Relaxed structures: IrNiSi2

Films of IrNiSi2 with (010) faces were cut to different thicknesses. Each has the bulk's composition, and bare surfaces. Indices refer to the conventional cell of the ordered crystal (Pmc21). The in-plane lattice was held at the bulk's, and all atoms relaxed.

The (010) surface of IrNiSi2 (Pmc21), 6.0 Å film, relaxed in PBE:
8
Lattice="5.4178 0 0 0 3.3192 0 0 0 18.2152" pbc="T T F"
Ir 5.287 1.66 6.69
Si 3.779 0 7.259
Si 1.72 1.66 8.051
Ni 0.048 0 8.896
Ni 2.757 0 9.32
Si 4.429 1.66 10.164
Si 1.071 0 10.957
Ir 2.578 1.66 11.526

The (010) surface of IrNiSi2 (Pmc21), 11.9 Å film, relaxed in PBE:
16
Lattice="5.4178 0 0 0 3.3192 0 0 0 24.1827" pbc="T T F"
Ir 5.267 1.66 6.707
Si 3.747 0 7.259
Si 1.705 1.66 8.083
Ni 0.045 0 8.848
Ni 2.734 0 9.371
Si 4.461 1.66 10.112
Si 1.003 0 10.969
Ir 2.709 1.66 11.73
Ir 0 1.66 12.452
Si 3.712 0 13.214
Si 1.752 1.66 14.071
Ni 0.026 0 14.811
Ni 2.754 0 15.335
Si 4.413 1.66 16.099
Si 1.038 0 16.924
Ir 2.558 1.66 17.476
